Relaxed structures: In3AlP3As

In In3AlP3As, every P atom was replaced by N or Sb. Each began in the structure of In3AlP3As, and the atoms and the lattice relaxed within its symmetry.

In3AlP3As (Pmm2), relaxed in vdW-DF3-opt1 (Quantum ESPRESSO):
{"group": "Pmm2", "cell": {"a": 4.121, "b": 4.136, "c": 11.691}, "sites": [["Al", "1d", 0.5, 0.5, 0.7563], ["As", "1c", 0.5, 0, 0.6407], ["In", "1a", 0, 0, 0.5028], ["In", "1a", 0, 0, 0.9928], ["In", "1d", 0.5, 0.5, 0.2476], ["P", "1b", 0, 0.5, 0.3755], ["P", "1b", 0, 0.5, 0.8639], ["P", "1c", 0.5, 0, 0.1205]]}

In3AlP3As (Pmm2), relaxed in PBEsol+D3 (GPAW):
{"group": "Pmm2", "cell": {"a": 4.087, "b": 4.099, "c": 11.571}, "sites": [["Al", "1d", 0.5, 0.5, 0.7564], ["As", "1c", 0.5, 0, 0.6399], ["In", "1a", 0, 0, 0.5025], ["In", "1a", 0, 0, 0.9929], ["In", "1d", 0.5, 0.5, 0.2477], ["P", "1b", 0, 0.5, 0.3754], ["P", "1b", 0, 0.5, 0.8646], ["P", "1c", 0.5, 0, 0.1206]]}

In3AlN3As (Pmm2), relaxed in r2SCAN (our DFT code):
{"group": "Pmm2", "cell": {"a": 3.515, "b": 3.704, "c": 10.394}, "sites": [["Al", "1d", 0.5, 0.5, 0.7944], ["As", "1c", 0.5, 0, 0.6492], ["In", "1a", 0, 0, 0.4682], ["In", "1a", 0, 0, 0.999], ["In", "1d", 0.5, 0.5, 0.2331], ["N", "1b", 0, 0.5, 0.3552], ["N", "1b", 0, 0.5, 0.8811], ["N", "1c", 0.5, 0, 0.1197]]}

In3AlN3As (Pmm2), relaxed in PBEsol (our DFT code):
{"group": "Pmm2", "cell": {"a": 3.482, "b": 3.694, "c": 10.449}, "sites": [["Al", "1d", 0.5, 0.5, 0.7956], ["As", "1c", 0.5, 0, 0.6495], ["In", "1a", 0, 0, 0.4661], ["In", "1a", 0, 0, 0.9991], ["In", "1d", 0.5, 0.5, 0.2325], ["N", "1b", 0, 0.5, 0.3552], ["N", "1b", 0, 0.5, 0.8819], ["N", "1c", 0.5, 0, 0.1201]]}

In3AlN3As (Pmm2), relaxed in vdW-DF3-opt1 (Quantum ESPRESSO):
{"group": "Pmm2", "cell": {"a": 3.486, "b": 3.703, "c": 10.491}, "sites": [["Al", "1d", 0.5, 0.5, 0.7955], ["As", "1c", 0.5, 0, 0.6498], ["In", "1a", 0, 0, 0.4657], ["In", "1a", 0, 0, 0.9994], ["In", "1d", 0.5, 0.5, 0.2324], ["N", "1b", 0, 0.5, 0.3551], ["N", "1b", 0, 0.5, 0.8819], ["N", "1c", 0.5, 0, 0.1202]]}

In3AlN3As (Pmm2), relaxed in HSE06 (our DFT code):
{"group": "Pmm2", "cell": {"a": 3.512, "b": 3.692, "c": 10.373}, "sites": [["Al", "1d", 0.5, 0.5, 0.7948], ["As", "1c", 0.5, 0, 0.6487], ["In", "1a", 0, 0, 0.4679], ["In", "1a", 0, 0, 0.9992], ["In", "1d", 0.5, 0.5, 0.2331], ["N", "1b", 0, 0.5, 0.3546], ["N", "1b", 0, 0.5, 0.8822], ["N", "1c", 0.5, 0, 0.1194]]}

In3AlSb3As (Pmm2), relaxed in r2SCAN (our DFT code):
{"group": "Pmm2", "cell": {"a": 4.474, "b": 4.496, "c": 12.66}, "sites": [["Al", "1d", 0.5, 0.5, 0.2627], ["As", "1b", 0, 0.5, 0.3613], ["In", "1a", 0, 0, 0.0124], ["In", "1a", 0, 0, 0.4788], ["In", "1d", 0.5, 0.5, 0.7455], ["Sb", "1b", 0, 0.5, 0.8795], ["Sb", "1c", 0.5, 0, 0.147], ["Sb", "1c", 0.5, 0, 0.6127]]}

In3AlSb3As (Pmm2), relaxed in PBEsol (our DFT code):
{"group": "Pmm2", "cell": {"a": 4.455, "b": 4.483, "c": 12.589}, "sites": [["Al", "1d", 0.5, 0.5, 0.2629], ["As", "1b", 0, 0.5, 0.3616], ["In", "1a", 0, 0, 0.0123], ["In", "1a", 0, 0, 0.4786], ["In", "1d", 0.5, 0.5, 0.7453], ["Sb", "1b", 0, 0.5, 0.8796], ["Sb", "1c", 0.5, 0, 0.147], ["Sb", "1c", 0.5, 0, 0.6128]]}

In3AlSb3As (Pmm2), relaxed in vdW-DF3-opt1 (Quantum ESPRESSO):
{"group": "Pmm2", "cell": {"a": 4.463, "b": 4.493, "c": 12.635}, "sites": [["Al", "1d", 0.5, 0.5, 0.2624], ["As", "1b", 0, 0.5, 0.3614], ["In", "1a", 0, 0, 0.0123], ["In", "1a", 0, 0, 0.4788], ["In", "1d", 0.5, 0.5, 0.7454], ["Sb", "1b", 0, 0.5, 0.8797], ["Sb", "1c", 0.5, 0, 0.147], ["Sb", "1c", 0.5, 0, 0.613]]}

In3AlSb3As (Pmm2), relaxed in PBEsol+D3 (GPAW):
{"group": "Pmm2", "cell": {"a": 4.428, "b": 4.448, "c": 12.456}, "sites": [["Al", "1d", 0.5, 0.5, 0.2629], ["As", "1b", 0, 0.5, 0.3618], ["In", "1a", 0, 0, 0.0123], ["In", "1a", 0, 0, 0.4789], ["In", "1d", 0.5, 0.5, 0.7454], ["Sb", "1b", 0, 0.5, 0.8794], ["Sb", "1c", 0.5, 0, 0.1466], ["Sb", "1c", 0.5, 0, 0.6127]]}

In3AlSb3As (Pmm2), relaxed in HSE06 (our DFT code):
{"group": "Pmm2", "cell": {"a": 4.47, "b": 4.491, "c": 12.649}, "sites": [["Al", "1d", 0.5, 0.5, 0.2624], ["As", "1b", 0, 0.5, 0.3617], ["In", "1a", 0, 0, 0.0122], ["In", "1a", 0, 0, 0.4792], ["In", "1d", 0.5, 0.5, 0.7456], ["Sb", "1b", 0, 0.5, 0.8794], ["Sb", "1c", 0.5, 0, 0.1465], ["Sb", "1c", 0.5, 0, 0.613]]}
